Relaxed structures: WMoS4

Hydrostatic pressure was applied to WMoS4. The atoms and the lattice relaxed at each pressure.

WMoS4 (P-6m2), at 2 GPa, relaxed in PBE+D3(BJ) (VASP):
{"group": "P-6m2", "cell": {"a": 3.134, "c": 11.833}, "sites": [["Mo", "1a", 0, 0, 0], ["S", "2g", 0, 0, 0.3667], ["S", "2h", "1/3", "2/3", 0.1323], ["W", "1d", "1/3", "2/3", 0.5]]}

WMoS4 (P-6m2), at 4 GPa, relaxed in PBE+D3(BJ) (VASP):
{"group": "P-6m2", "cell": {"a": 3.118, "c": 11.651}, "sites": [["Mo", "1a", 0, 0, 0], ["S", "2g", 0, 0, 0.3644], ["S", "2h", "1/3", "2/3", 0.1344], ["W", "1d", "1/3", "2/3", 0.5]]}
